Crystal record: NaLi6Sc (R-3m)

The starting structure is that of CaZn3 (Fm-3m), with Ca replaced by equal parts of Na and Sc and Zn replaced by Li in one ordered arrangement.

GPAW relaxed the cell in PBEsol, with GPAW's PBE PAW data sets, plane waves to 450 eV, Gaussian smearing of 0.1 eV. A copy was also relaxed with the machine-learned potential PET-OMat-S.

Computing times, on virtual CPUs of a shared server
Method | k-points | One run
PBEsol (GPAW) | 9×9×9 | 3 min on 6 CPUs
PET-OMat-S | n/a | under 1 s on 1 CPU
One run is the wall time to compute the 8-atom cell from scratch, at fixed geometry with those k-points, plus any analysis of its bands, orbitals and charges, which differs between methods.

The density of states is a broadened average over interpolated bands, and can be 20% or more from the value at the Fermi level itself.

Property | Method and value
Formation energy (eV/atom) | PBEsol gives 0.152, PET-OMat-S gives 0.142
Volume per atom (Å³) | PBEsol gives 22.16, PET-OMat-S gives 22.15
Bulk modulus (GPa) | PET-OMat-S gives 15
Density of states at E_F (states/eV per atom) | PBEsol gives 0.82

It has no band gap in PBEsol, and the states at the Fermi level are mainly Sc d.

At 0 K, PET-OMat-S finds no imaginary vibration in a supercell of 64 atoms. In PBEsol it is unstable against its elements.

The crystal is trigonal (R-3m). Its primitive cell in JSON:
{"lattice_angstrom": [[4.9912, 0.0, 0.0], [-2.4956, -4.3225, 0.0], [0.0, 2.8816, -8.2186]], "species": ["Li", "Li", "Li", "Li", "Li", "Li", "Na", "Sc"], "fractional": [[0.7408, 0.4817, 0.2225], [0.3776, 0.7551, 0.1327], [0.6224, 0.2449, 0.8673], [0.2592, 0.5183, 0.7775], [0.8742, 0.7484, 0.6226], [0.1258, 0.2516, 0.3774], [0.5, 0.0, 0.5], [0.0, 0.0, 0.0]]}